Relaxed structures from a DFT study of Cu on B's site in BN (P63/mmc)

They can include metastable forms and reference structures, such as a clean host or a free molecule. Learned potentials proposed many of the starting structures, and made any amorphous part.

A periodic cell (B47CuN48, charge -2), relaxed in r2SCAN+rVV10:
96
Lattice="3.7508 -6.4965 6.5286 -7.5016 0 6.5286 -5.001 -8.662 0" pbc="T T T"
B -2.509 -2.886 1.468
B -1.269 -5.057 1.62
N -1.254 -3.609 1.553
B -0.006 -2.873 1.606
B -3.718 -9.38 1.75
N -2.5 -5.773 1.745
N -0.002 -1.449 1.708
B -1.283 -0.714 1.699
B -2.493 -7.251 1.766
B -3.78 -5.029 1.751
N -6.398 -8.021 1.955
N -3.609 -8.028 2.018
N -5.008 -5.593 2.054
Cu -5.026 -7.232 3.05
N 0.003 -7.218 4.848
B -3.748 -12.273 4.901
N -4.998 -11.553 4.91
N -2.499 -11.552 4.89
B -7.495 -10.105 4.875
B -5 -10.108 4.923
B -2.504 -10.107 4.895
N -8.75 -9.384 4.854
N -6.25 -9.392 4.928
N -3.749 -9.392 4.939
N -1.251 -9.383 4.854
B -8.75 -7.937 4.889
B -6.251 -7.938 4.892
B -3.746 -7.942 4.907
B -1.252 -7.938 4.867
N -7.511 -7.213 4.935
N -2.49 -7.213 4.921
B -7.505 -5.773 4.93
B -5.002 -5.769 4.915
B -2.498 -5.773 4.907
B 0.002 -5.775 4.877
N -1.246 -5.052 4.89
N 1.252 -5.054 4.88
N -3.742 -5.046 4.935
B -6.253 -3.61 4.89
B -3.748 -3.612 4.878
B -1.247 -3.61 4.888
N -5.001 -2.887 4.861
N -2.497 -2.888 4.871
B -4.998 -1.444 4.855
N -6.26 -5.044 4.952
N -4.998 -7.216 5.073
N -2.519 -10.075 8.026
N 0.001 -10.091 7.984
B -1.255 -9.382 7.994
N 1.234 -7.955 7.97
N -1.26 -7.935 7.976
B -2.502 -7.217 8.032
B -0.005 -7.216 7.984
N -0.038 -5.774 8.014
B -1.263 -5.053 8.05
N -6.253 -12.27 8.095
B -7.496 -11.551 8.079
B -4.987 -11.555 8.147
N -9.979 -10.135 8.057
N -7.491 -10.11 8.073
N -5.002 -10.102 8.106
B -8.745 -9.386 8.065
B -6.245 -9.384 8.086
B -3.755 -9.372 8.056
N -8.718 -7.944 8.066
N -6.24 -7.939 8.091
N -3.756 -7.928 8.068
B -7.492 -7.22 8.083
B -5 -7.212 8.09
N -7.502 -5.774 8.122
N -5.007 -5.771 8.108
N -2.515 -5.776 8.058
B -3.756 -5.055 8.083
B -6.26 -5.048 8.111
N -6.251 -3.61 8.116
N -3.744 -3.618 8.076
B -4.994 -2.896 8.076
B -3.768 -13.742 8.255
N -3.759 -12.266 8.268
B -2.483 -11.518 8.29
B -7.502 -14.436 11.411
N -8.752 -13.716 11.403
N -6.254 -13.714 11.41
B -8.753 -12.274 11.42
B -6.254 -12.271 11.421
N -7.504 -11.55 11.398
N -5.006 -11.546 11.436
B -7.506 -10.106 11.389
B -5.005 -10.105 11.406
N -6.254 -9.383 11.374
N -3.754 -9.382 11.401
B -6.251 -7.939 11.382
B -3.75 -7.939 11.394
N -5 -7.217 11.384
N -2.5 -7.218 11.385
B -5 -5.774 11.414

A periodic cell (B47CuN48, atomic moments summing to 1.7 μB), relaxed in r2SCAN+rVV10:
96
Lattice="3.7508 -6.4965 6.5286 -7.5016 0 6.5286 -5.001 -8.662 0" pbc="T T T"
B -2.5 -2.888 1.539
N -2.517 -1.454 1.517
B -3.737 -9.407 1.636
B -1.249 -5.053 1.606
N -3.751 -3.592 1.55
N -1.25 -3.611 1.575
B 0 -2.891 1.582
N 0.001 -1.454 1.604
B -1.262 -0.739 1.598
N -6.365 -8 1.731
B -2.476 -7.22 1.665
N -2.494 -5.771 1.654
B -3.744 -5.035 1.662
N -3.634 -8.012 1.817
N -5.007 -5.637 1.83
Cu -5.028 -7.239 2.749
B -3.749 -12.272 4.899
N -2.499 -11.55 4.901
N -5 -11.549 4.906
B -7.506 -10.108 4.909
B -5 -10.11 4.933
B -2.495 -10.11 4.917
N -8.752 -9.383 4.894
N -6.252 -9.386 4.94
N -3.749 -9.387 4.945
N -1.249 -9.384 4.892
B -6.271 -7.95 4.941
B -3.731 -7.951 4.939
B -8.758 -7.941 4.912
B -1.244 -7.942 4.901
N -7.505 -7.217 4.941
N -5 -7.217 4.885
N -2.496 -7.217 4.934
N 0.002 -7.218 4.875
B -7.506 -5.772 4.931
B -5.001 -5.752 4.938
B -2.496 -5.772 4.922
B 0.002 -5.774 4.884
N -1.249 -5.052 4.894
N 1.251 -5.052 4.883
N -6.253 -5.049 4.941
N -3.748 -5.049 4.936
B -6.253 -3.603 4.906
B -3.751 -3.604 4.906
B -1.25 -3.609 4.898
N -5.001 -2.886 4.891
N -2.5 -2.886 4.896
B -5.003 -1.442 4.886
B -3.78 -13.71 8.147
N -6.257 -12.269 8.116
B -7.503 -11.55 8.113
B -5.007 -11.545 8.129
N -9.986 -10.125 8.082
N -7.498 -10.109 8.107
N -5.006 -10.101 8.122
N -2.514 -10.08 8.092
B -8.744 -9.388 8.097
B -6.252 -9.383 8.117
B -3.761 -9.371 8.106
B -1.255 -9.375 8.084
N -8.729 -7.945 8.101
N -6.246 -7.94 8.115
N -3.756 -7.931 8.113
N -1.258 -7.935 8.078
B -7.491 -7.218 8.115
B -5.002 -7.213 8.129
B -2.504 -7.215 8.104
B -0.009 -7.216 8.064
N -7.499 -5.776 8.131
N -5.004 -5.773 8.129
N -2.511 -5.775 8.115
N -0.028 -5.774 8.071
B -6.254 -5.052 8.128
B -3.754 -5.053 8.124
B -1.266 -5.049 8.099
N -6.25 -3.613 8.117
N -3.749 -3.615 8.112
B -4.997 -2.898 8.101
N -3.764 -12.261 8.159
B -2.516 -11.524 8.184
B -7.504 -14.436 11.416
N -8.751 -13.715 11.406
N -6.252 -13.715 11.426
B -8.751 -12.274 11.421
B -6.253 -12.272 11.425
N -7.501 -11.549 11.415
N -5.001 -11.549 11.431
B -7.5 -10.107 11.411
B -5.001 -10.105 11.414
N -6.25 -9.383 11.399
N -3.751 -9.382 11.414
B -6.249 -7.94 11.4
B -3.751 -7.938 11.407
N -5 -7.218 11.399
N -2.5 -7.217 11.409
B -4.999 -5.774 11.411

A periodic cell (B47CuN48, charge +2), relaxed in r2SCAN+rVV10:
96
Lattice="3.7508 -6.4965 6.5286 -7.5016 0 6.5286 -5.001 -8.662 0" pbc="T T T"
N -3.753 -3.595 1.545
B -2.491 -2.895 1.522
N -2.51 -1.451 1.469
N 0.004 -1.463 1.549
B -1.242 -0.762 1.524
B -3.746 -9.426 1.634
B -1.246 -5.056 1.608
N -1.249 -3.615 1.555
B 0.006 -2.906 1.558
N -6.371 -8.01 1.693
B -2.477 -7.212 1.715
N -2.5 -5.777 1.668
B -3.73 -5.035 1.667
N -5.02 -5.606 1.911
N -3.626 -8.042 1.968
Cu -5.11 -7.263 2.749
B -3.748 -12.272 4.885
N -2.498 -11.55 4.896
N -4.999 -11.549 4.901
B -7.506 -10.108 4.92
B -4.997 -10.112 4.941
B -2.494 -10.111 4.921
N -8.751 -9.383 4.904
N -6.249 -9.384 4.948
N -1.248 -9.384 4.897
B -8.758 -7.941 4.916
B -1.241 -7.942 4.908
N -7.503 -7.216 4.949
N -4.994 -7.214 4.869
N 0.003 -7.219 4.871
B -7.508 -5.769 4.942
B -2.494 -5.77 4.945
B 0.002 -5.775 4.875
N -1.248 -5.052 4.901
N 1.251 -5.053 4.868
B -6.253 -3.601 4.916
B -3.75 -3.602 4.926
B -1.25 -3.609 4.901
N -5.001 -2.885 4.903
N -2.5 -2.886 4.909
B -5.004 -1.443 4.888
N -3.748 -9.386 4.961
B -6.273 -7.951 4.971
B -3.722 -7.954 4.97
N -2.493 -7.217 4.957
B -4.997 -5.743 4.975
N -6.252 -5.049 4.96
N -3.746 -5.048 4.963
B -0.005 -7.217 8.028
N -0.015 -5.775 8.027
B -3.785 -13.686 8.064
N -6.256 -12.265 8.097
N -3.764 -12.255 8.075
B -7.505 -11.548 8.118
B -5.015 -11.535 8.092
B -2.532 -11.518 8.133
N -9.987 -10.119 8.095
N -7.499 -10.106 8.124
N -5.004 -10.096 8.12
N -2.506 -10.079 8.061
B -8.74 -9.389 8.135
B -6.252 -9.379 8.13
B -3.763 -9.367 8.11
B -1.25 -9.367 8.067
N -6.25 -7.939 8.133
N -3.755 -7.93 8.122
N -1.254 -7.93 8.054
B -7.494 -7.213 8.148
B -5.003 -7.212 8.146
B -2.506 -7.209 8.096
N -7.503 -5.776 8.145
N -5.001 -5.772 8.143
N -2.503 -5.772 8.109
B -6.25 -5.058 8.139
B -3.751 -5.051 8.135
B -1.261 -5.042 8.08
N -6.248 -3.618 8.123
N -3.749 -3.611 8.133
B -4.998 -2.904 8.124
N -8.741 -7.946 8.154
B -7.504 -14.437 11.404
N -8.751 -13.715 11.399
N -6.252 -13.715 11.424
B -8.75 -12.274 11.407
B -6.253 -12.272 11.416
N -7.501 -11.55 11.408
N -5.001 -11.549 11.429
B -7.5 -10.108 11.403
B -5.001 -10.105 11.406
N -6.25 -9.384 11.389
N -3.751 -9.383 11.411
B -6.249 -7.941 11.385
B -3.752 -7.939 11.393
N -5 -7.217 11.385
N -2.501 -7.218 11.403
B -5 -5.774 11.388

A periodic cell (B47CuN48, charge +2, atomic moments summing to 3.1 μB), relaxed in r2SCAN+rVV10:
96
Lattice="3.7508 -6.4965 6.5286 -7.5016 0 6.5286 -5.001 -8.662 0" pbc="T T T"
N -3.751 -3.59 1.546
B -2.499 -2.888 1.536
N -2.514 -1.454 1.514
B -3.733 -9.427 1.643
N -2.503 -5.775 1.642
B -1.246 -5.052 1.595
B -3.738 -5.021 1.638
N -1.251 -3.611 1.562
B 0.003 -2.895 1.576
N 0 -1.45 1.598
B -1.263 -0.75 1.587
N -6.371 -8.004 1.745
B -2.459 -7.219 1.667
N -3.633 -8.015 1.834
N -5.011 -5.635 1.809
Cu -5.027 -7.225 2.766
N -5.001 -7.219 4.821
B -3.75 -12.272 4.895
N -2.499 -11.551 4.903
N -5 -11.549 4.907
B -7.507 -10.109 4.921
B -5 -10.112 4.935
B -2.495 -10.111 4.913
N -8.752 -9.384 4.905
N -6.251 -9.386 4.944
N -3.748 -9.387 4.94
N -1.249 -9.384 4.887
B -6.277 -7.956 4.943
B -3.723 -7.956 4.936
B -8.759 -7.944 4.915
B -1.24 -7.942 4.894
N -7.504 -7.216 4.937
N -2.495 -7.217 4.925
N 0.002 -7.217 4.868
B -7.508 -5.769 4.927
B -2.495 -5.771 4.923
B 0.002 -5.775 4.879
B -5.001 -5.743 4.937
N -3.749 -5.05 4.936
N -1.249 -5.052 4.894
N 1.251 -5.052 4.88
N -6.254 -5.05 4.936
B -6.254 -3.601 4.909
B -3.751 -3.602 4.919
B -1.249 -3.609 4.904
N -5.002 -2.887 4.902
N -2.5 -2.887 4.911
B -5.002 -1.444 4.892
B -3.792 -13.706 8.123
N -6.256 -12.271 8.112
N -3.763 -12.263 8.129
B -7.503 -11.553 8.127
B -5.013 -11.541 8.112
N -9.984 -10.129 8.126
N -7.497 -10.11 8.132
N -5.005 -10.1 8.118
N -2.514 -10.078 8.09
B -8.738 -9.391 8.136
B -6.252 -9.38 8.131
B -3.765 -9.365 8.104
B -1.254 -9.37 8.078
N -8.727 -7.947 8.135
N -6.247 -7.938 8.13
N -3.756 -7.928 8.103
N -1.256 -7.934 8.067
B -7.488 -7.215 8.138
B -5.003 -7.213 8.135
B -2.506 -7.212 8.097
B -0.009 -7.217 8.056
N -7.504 -5.773 8.135
N -5.003 -5.774 8.134
N -2.509 -5.775 8.11
N -0.026 -5.776 8.062
B -6.25 -5.057 8.136
B -3.754 -5.054 8.13
B -1.267 -5.049 8.095
N -6.253 -3.615 8.125
N -3.748 -3.616 8.13
B -4.994 -2.907 8.127
B -2.532 -11.514 8.153
B -7.504 -14.437 11.422
N -8.752 -13.715 11.427
N -6.252 -13.715 11.431
B -8.751 -12.274 11.423
B -6.253 -12.271 11.419
N -7.501 -11.549 11.412
N -5.002 -11.549 11.426
B -7.5 -10.106 11.401
B -5.001 -10.104 11.406
N -6.251 -9.383 11.39
N -3.752 -9.382 11.414
B -6.25 -7.939 11.39
B -3.752 -7.939 11.404
N -5 -7.217 11.397
N -2.5 -7.218 11.414
B -5.001 -5.775 11.41

A periodic cell (B47CuN48, charge -1, atomic moments summing to 0.9 μB), relaxed in r2SCAN+rVV10:
96
Lattice="3.7508 -6.4965 6.5286 -7.5016 0 6.5286 -5.001 -8.662 0" pbc="T T T"
N -1.261 -3.616 1.544
B -2.512 -2.884 1.465
N -2.517 -1.458 1.459
B -1.272 -5.06 1.602
B -0.011 -2.895 1.587
N -0.008 -1.467 1.646
B -1.277 -0.738 1.649
B -3.739 -9.414 1.677
B -2.506 -7.231 1.692
N -2.513 -5.771 1.682
B -3.779 -5.006 1.693
N -3.648 -8.034 1.849
N -6.367 -8.033 1.866
N -5.003 -5.576 1.966
Cu -4.996 -7.249 2.826
B -3.749 -12.272 4.904
N -5.001 -11.55 4.915
N -2.5 -11.55 4.898
B -7.503 -10.106 4.911
B -2.499 -10.109 4.913
N -8.751 -9.383 4.885
N -1.251 -9.383 4.87
B -8.757 -7.94 4.912
B -1.247 -7.941 4.883
N -2.497 -7.217 4.935
N 0.001 -7.216 4.856
B -7.503 -5.771 4.942
B -2.499 -5.772 4.925
B 0.002 -5.773 4.88
N -1.249 -5.052 4.895
N 1.251 -5.052 4.883
B -6.252 -3.605 4.901
B -3.75 -3.608 4.902
B -1.25 -3.609 4.9
N -5 -2.886 4.879
N -2.5 -2.886 4.891
B -5.002 -1.442 4.874
B -5.001 -10.11 4.95
N -6.252 -9.389 4.97
N -3.75 -9.388 4.963
B -6.267 -7.951 4.972
B -3.736 -7.951 4.965
N -7.506 -7.216 4.956
N -5.002 -7.219 4.977
B -5.001 -5.758 4.952
N -6.254 -5.047 4.961
N -3.747 -5.048 4.955
N -2.518 -10.058 8.031
N -0.001 -10.073 7.974
B -1.255 -9.362 8.002
N -1.263 -7.919 8.012
B -0.004 -7.212 8.016
N -6.254 -12.268 8.128
B -7.501 -11.552 8.12
N -9.988 -10.143 8.089
N -7.499 -10.11 8.115
N -5.003 -10.101 8.127
B -8.754 -9.394 8.103
B -6.25 -9.389 8.122
B -3.757 -9.366 8.077
N -8.736 -7.949 8.1
N -6.25 -7.944 8.119
N -3.764 -7.925 8.088
B -7.502 -7.223 8.116
B -5.008 -7.213 8.121
B -2.509 -7.21 8.068
N -7.51 -5.779 8.132
N -5.012 -5.774 8.13
N -2.511 -5.771 8.096
N -0.024 -5.77 8.057
B -6.264 -5.055 8.129
B -3.757 -5.058 8.119
B -1.258 -5.049 8.09
N -6.256 -3.619 8.122
N -3.747 -3.622 8.115
B -4.998 -2.908 8.106
B -3.754 -13.725 8.224
N -3.748 -12.26 8.243
B -4.989 -11.553 8.159
B -2.484 -11.497 8.253
B -7.504 -14.435 11.416
N -8.751 -13.714 11.407
N -6.252 -13.713 11.423
B -8.752 -12.272 11.422
B -6.254 -12.269 11.425
N -7.502 -11.548 11.405
N -5.002 -11.548 11.434
B -7.502 -10.105 11.396
B -5.001 -10.104 11.405
N -6.251 -9.383 11.377
N -3.751 -9.381 11.402
B -6.25 -7.939 11.384
B -3.751 -7.937 11.397
N -5 -7.216 11.387
N -2.5 -7.217 11.397
B -4.999 -5.773 11.411

A periodic cell (B47CuN48, charge +1, atomic moments summing to 2.4 μB), relaxed in r2SCAN+rVV10:
96
Lattice="3.7508 -6.4965 6.5286 -7.5016 0 6.5286 -5.001 -8.662 0" pbc="T T T"
N -3.751 -3.591 1.535
B -2.5 -2.888 1.534
N -2.518 -1.454 1.528
B -3.731 -9.42 1.634
B -2.461 -7.216 1.637
N -2.498 -5.773 1.611
B -1.245 -5.052 1.579
B -3.735 -5.026 1.619
N -1.251 -3.61 1.556
B 0.002 -2.894 1.574
N -0.001 -1.448 1.603
B -1.267 -0.751 1.605
N -6.376 -8.006 1.778
N -3.626 -8.014 1.815
N -5.007 -5.632 1.801
Cu -5.014 -7.222 2.752
N -5.001 -7.218 4.817
B -3.748 -12.273 4.9
N -5 -11.55 4.907
N -2.499 -11.55 4.907
B -7.507 -10.109 4.913
B -5 -10.113 4.931
B -2.494 -10.111 4.913
N -8.752 -9.384 4.898
N -6.252 -9.386 4.938
N -3.75 -9.386 4.938
N -1.25 -9.384 4.889
B -6.279 -7.956 4.936
B -3.723 -7.956 4.933
B -8.76 -7.942 4.913
B -1.242 -7.942 4.898
N -7.505 -7.217 4.937
N -2.497 -7.217 4.93
N 0.002 -7.218 4.875
B -7.509 -5.77 4.926
B -2.494 -5.771 4.923
B 0.003 -5.775 4.885
B -5.002 -5.743 4.932
N -6.254 -5.05 4.934
N -3.749 -5.051 4.935
N -1.249 -5.052 4.896
N 1.251 -5.053 4.889
B -6.254 -3.601 4.905
B -3.751 -3.603 4.911
B -1.25 -3.609 4.901
N -5.001 -2.887 4.894
N -2.5 -2.887 4.903
B -5.003 -1.443 4.888
B -3.794 -13.708 8.15
N -6.257 -12.271 8.124
N -3.763 -12.264 8.149
B -7.504 -11.552 8.127
B -5.013 -11.543 8.125
N -9.984 -10.127 8.103
N -7.496 -10.109 8.122
N -5.004 -10.101 8.123
N -2.514 -10.079 8.092
B -8.741 -9.392 8.114
B -6.251 -9.382 8.126
B -3.762 -9.368 8.111
B -1.256 -9.373 8.08
N -8.725 -7.947 8.106
N -6.245 -7.94 8.121
N -3.757 -7.93 8.114
N -1.259 -7.935 8.08
B -7.486 -7.217 8.12
B -5.002 -7.213 8.138
B -2.507 -7.213 8.11
B -0.012 -7.218 8.075
N -7.5 -5.774 8.122
N -5.005 -5.773 8.138
N -2.512 -5.774 8.123
N -0.03 -5.776 8.087
B -6.251 -5.053 8.131
B -3.755 -5.053 8.136
B -1.271 -5.05 8.113
N -6.252 -3.612 8.119
N -3.749 -3.615 8.129
B -4.995 -2.903 8.117
B -2.526 -11.516 8.161
B -7.503 -14.437 11.428
N -8.751 -13.715 11.437
N -6.252 -13.714 11.433
B -8.75 -12.272 11.431
B -6.254 -12.271 11.424
N -7.501 -11.549 11.418
N -5.002 -11.549 11.427
B -7.5 -10.106 11.406
B -5.002 -10.104 11.409
N -6.251 -9.383 11.394
N -3.751 -9.382 11.413
B -6.249 -7.94 11.396
B -3.751 -7.938 11.406
N -5 -7.218 11.402
N -2.5 -7.218 11.415
B -5.001 -5.775 11.419

A periodic cell (B47CuN48, charge -2), relaxed in r2SCAN+rVV10:
96
Lattice="3.7508 -6.4965 6.5286 -7.5016 0 6.5286 -5.001 -8.662 0" pbc="T T T"
Cu -5.003 -6.739 1.177
N -3.594 -7.973 1.411
B -1.281 -0.7 1.435
B -3.715 -9.359 1.489
N 0.004 -1.428 1.454
N -3.753 -3.626 1.574
N -1.244 -3.613 1.633
B -2.508 -2.906 1.575
B -0.001 -2.865 1.566
N -2.524 -1.473 1.554
B -2.449 -7.248 1.713
B -1.252 -5.059 1.743
N -2.48 -5.781 1.909
B -3.76 -5.035 1.98
N -5.006 -5.489 2.618
B -5.018 -5.774 4.249
N -5.02 -7.25 4.616
B -3.787 -7.948 4.746
N -6.283 -5.063 4.742
B -6.253 -7.95 4.755
N -7.517 -7.235 4.82
N -2.521 -7.233 4.814
B -7.508 -5.783 4.831
B -2.531 -5.782 4.836
N -3.755 -5.061 4.754
B -6.273 -3.642 4.831
B -3.766 -3.64 4.845
N -5.02 -2.905 4.824
B -3.769 -12.285 4.934
N -5.017 -11.563 4.933
N -2.519 -11.561 4.937
B -7.517 -10.121 4.9
B -5.019 -10.118 4.881
B -2.524 -10.116 4.912
N -8.769 -9.398 4.89
N -6.268 -9.401 4.872
N -3.77 -9.4 4.863
N -1.269 -9.396 4.913
B -8.762 -7.951 4.876
B -1.278 -7.949 4.88
N -0.02 -7.23 4.915
B -0.019 -5.785 4.93
N -1.266 -5.067 4.945
N 1.233 -5.064 4.919
B -1.268 -3.625 4.938
N -2.514 -2.901 4.932
B -5.017 -1.466 4.872
N -2.66 -14.475 7.821
N -2.508 -10.13 8.076
B -3.748 -9.413 8.091
B -1.257 -9.409 8.081
N -3.754 -7.963 8.065
N -1.269 -7.965 8.077
B -4.993 -7.231 8.112
B -2.511 -7.241 8.089
B -0.018 -7.246 8.132
N -5.008 -5.787 8.129
N -2.525 -5.798 8.145
B -6.255 -5.054 8.146
B -3.763 -5.071 8.133
N -6.251 -3.61 8.131
B -4.993 -2.9 8.148
B -3.797 -13.76 8.18
N -6.257 -12.296 8.232
B -7.496 -11.572 8.195
N -9.975 -10.133 8.157
N -7.484 -10.13 8.209
N -4.998 -10.131 8.193
B -8.732 -9.401 8.213
B -6.238 -9.404 8.189
N -6.228 -7.959 8.17
B -7.469 -7.229 8.235
N -7.492 -5.783 8.212
B -1.28 -5.08 8.224
N -3.747 -3.631 8.166
B -4.993 -11.58 8.28
N -8.687 -7.962 8.293
N -0.061 -5.809 8.253
N -3.768 -12.3 8.404
B -2.488 -11.55 8.474
N -6.267 -13.727 11.439
N -3.771 -9.395 11.432
B -6.271 -7.95 11.447
B -3.767 -7.954 11.435
N -5.019 -7.231 11.43
N -2.516 -7.233 11.414
B -7.514 -14.452 11.463
N -8.767 -13.726 11.473
B -8.771 -12.282 11.488
B -6.266 -12.285 11.474
N -7.519 -11.561 11.487
N -5.021 -11.561 11.466
B -7.522 -10.117 11.472
B -5.018 -10.12 11.456
N -6.271 -9.394 11.456
B -5.021 -5.788 11.479

A periodic cell (B99CuN100, charge -2), relaxed in r2SCAN+rVV10:
200
Lattice="12.5026 0 0 6.2513 10.8276 0 0 0 13.0573" pbc="T T T"
N 3.775 0.719 1.528
N 6.248 0.72 1.515
N 8.722 0.72 1.508
B 5.001 1.44 1.54
B 7.494 1.442 1.531
N 11.238 5.078 1.508
N 13.76 5.078 1.501
B 10 5.779 1.526
B 12.499 5.778 1.496
B 14.999 5.779 1.514
N 10.002 7.22 1.503
N 12.499 7.226 1.479
N 14.998 7.22 1.488
B 8.754 7.938 1.531
B 11.25 7.941 1.494
B 13.749 7.941 1.484
B 16.246 7.939 1.512
N 8.766 9.362 1.522
N 11.256 9.381 1.498
N 13.744 9.381 1.484
N 16.234 9.363 1.497
B 10.002 10.104 1.517
B 12.5 10.105 1.5
B 14.998 10.105 1.495
N 4.999 2.888 1.588
N 7.497 2.889 1.586
B 3.731 3.6 1.635
B 6.248 3.607 1.594
B 8.764 3.601 1.635
N 3.749 5.054 1.575
N 6.248 5.053 1.608
N 8.748 5.054 1.584
B 4.996 5.776 1.585
B 7.501 5.776 1.591
N 4.997 7.216 1.571
N 7.499 7.217 1.581
B 6.248 7.958 1.626
N 6.248 9.379 1.744
B 2.505 1.413 1.777
B 9.991 1.413 1.763
N 2.5 2.891 1.761
N 9.995 2.891 1.757
B 11.273 3.635 1.782
B 13.726 3.635 1.782
B 7.53 10.114 1.768
B 17.47 10.113 1.754
N 1.387 0.639 2.032
N 11.109 0.64 2.017
N 12.499 3.064 2.073
Cu 12.493 1.43 3.078
N 13.753 7.94 4.85
B 13.755 9.386 4.85
B 3.748 0.726 4.911
B 6.251 0.724 4.867
B 8.755 0.726 4.909
B 11.251 0.721 4.941
N 5.003 1.445 4.893
N 7.5 1.445 4.893
B 5.001 2.888 4.897
B 7.501 2.888 4.898
N 3.755 3.612 4.929
N 6.251 3.61 4.895
N 8.747 3.612 4.933
B 11.251 5.048 4.915
B 13.754 5.048 4.911
B 3.751 5.053 4.893
B 6.251 5.053 4.887
B 8.751 5.053 4.9
N 5.002 5.774 4.891
N 7.5 5.774 4.896
N 10 5.776 4.895
N 12.503 5.775 4.892
N 15.005 5.775 4.887
B 5.001 7.218 4.892
B 7.501 7.218 4.897
B 10.001 7.218 4.869
B 12.503 7.216 4.853
B 15.004 7.218 4.861
N 6.251 7.935 4.928
N 8.752 7.938 4.894
N 11.252 7.94 4.855
N 16.253 7.938 4.885
B 8.747 9.385 4.913
B 11.25 9.386 4.854
B 16.258 9.385 4.904
N 10.002 10.106 4.892
N 12.502 10.106 4.853
N 15.003 10.106 4.885
B 1.252 0.721 4.951
N 2.51 1.448 4.987
N 9.993 1.448 4.983
B 2.502 2.889 4.96
B 10 2.888 4.962
B 12.503 2.891 4.958
N 11.244 3.615 4.994
N 13.761 3.615 4.991
B 6.251 9.381 4.957
N 7.503 10.095 4.988
N 17.502 10.095 4.981
N 12.503 1.444 5.115
N 6.251 0.722 8.147
N 10.002 7.218 8.147
N 12.502 7.219 8.139
N 15.003 7.218 8.142
B 11.252 7.94 8.14
B 13.752 7.94 8.138
B 16.253 7.941 8.148
N 11.252 9.384 8.141
N 13.752 9.384 8.139
B 12.502 10.105 8.14
N 1.25 0.722 8.187
N 3.751 0.721 8.163
N 8.751 0.721 8.16
N 11.252 0.722 8.185
B 2.499 1.443 8.173
B 5 1.443 8.154
B 7.502 1.443 8.153
B 10.003 1.443 8.171
B 12.502 1.444 8.184
N 2.5 2.887 8.175
N 5.001 2.887 8.157
N 7.502 2.887 8.157
N 10.002 2.887 8.175
N 12.502 2.888 8.187
B 3.749 3.608 8.16
B 6.251 3.609 8.153
B 8.753 3.608 8.161
B 11.253 3.608 8.172
B 13.752 3.608 8.172
N 3.75 5.053 8.153
N 6.251 5.053 8.152
N 8.752 5.053 8.156
N 11.252 5.053 8.162
N 13.753 5.053 8.16
B 5 5.775 8.15
B 7.502 5.775 8.152
B 10.003 5.774 8.153
B 12.502 5.774 8.152
B 15.002 5.774 8.15
N 5.001 7.218 8.152
N 7.502 7.218 8.155
B 6.251 7.941 8.158
B 8.752 7.941 8.153
N 6.251 9.384 8.172
N 8.752 9.384 8.162
N 16.253 9.384 8.157
B 7.501 10.107 8.171
B 10.002 10.106 8.154
B 15.003 10.106 8.15
B 17.503 10.107 8.168
B 3.748 0.722 11.429
B 6.251 0.723 11.397
B 8.754 0.722 11.425
N 2.5 1.443 11.449
N 5 1.444 11.402
N 7.501 1.444 11.4
N 10.002 1.443 11.447
B 5 2.887 11.42
B 7.502 2.887 11.421
N 3.75 3.608 11.422
N 6.251 3.609 11.408
N 8.751 3.609 11.425
N 11.252 3.608 11.448
N 13.752 3.608 11.446
B 11.252 5.05 11.427
B 13.752 5.05 11.423
B 3.75 5.051 11.415
B 6.251 5.052 11.415
B 8.752 5.051 11.419
N 5.001 5.774 11.402
N 7.501 5.774 11.406
N 10.001 5.774 11.399
N 12.502 5.774 11.393
N 15.003 5.774 11.393
B 5.001 7.218 11.412
B 7.5 7.218 11.416
B 10.001 7.217 11.395
B 12.502 7.216 11.381
B 15.004 7.217 11.388
N 6.251 7.94 11.417
N 8.751 7.939 11.397
N 11.251 7.94 11.371
N 13.753 7.939 11.367
N 16.253 7.939 11.39
B 6.251 9.386 11.449
B 8.749 9.385 11.426
B 11.251 9.384 11.385
B 13.754 9.384 11.381
B 16.255 9.385 11.419
N 7.501 10.105 11.445
N 10.001 10.105 11.398
N 12.502 10.106 11.372
N 15.003 10.105 11.392
N 17.503 10.105 11.441
B 1.248 0.722 11.478
B 11.254 0.722 11.476
N 12.502 1.443 11.472
B 2.498 2.886 11.454
B 10.004 2.886 11.455
B 12.502 2.885 11.477
